Computed properties of TlAlSSe (R3m)

TlAlSSe was built from TlGaSSe (R3m; itself made from SnSe by substitution) by replacing Ga by Al.

PBEsol: plane-wave DFT (Quantum ESPRESSO), gave the structure
SevenNet-l3i5: machine-learned potential, relaxed for itself

Computing times, on virtual CPUs of a shared server
Method | k-points | One run
PBEsol (Quantum ESPRESSO) | 9×9×9 | 6.5 min on 1 CPU
SevenNet-l3i5 | n/a | under 1 s on 1 CPU
One run is the wall time to compute the 4-atom cell from scratch, at fixed geometry with those k-points, plus any analysis of its bands, orbitals and charges, which differs between methods.

The formation energy's elemental references include the S8 molecule.

The crystal is trigonal, R3m (No. 160, hexagonal axes), with a = 3.653 Å, c = 22.584 Å. Its sites are S 3a (0, 0, 0.7256); Al 3a (0, 0, 0.0031); Se 3a (0, 0, 0.2725); Tl 3a (0, 0, 0.4988). Al has 3 S at 2.46 and 3 Se at 2.56 Å.

At 0 K, PBEsol finds no imaginary vibration at the zone centre, though SevenNet-l3i5 finds a vibration that is very soft or unstable.

Property | PBEsol | SevenNet-l3i5
Formation energy (eV/atom) | −0.740 | −0.750
Volume per atom (Å³) | 21.75 | 22.85
Bulk modulus (GPa) | n/a | 46
Highest TO phonon at Γ (cm⁻¹) | 362 | 321

It has no band gap in PBEsol.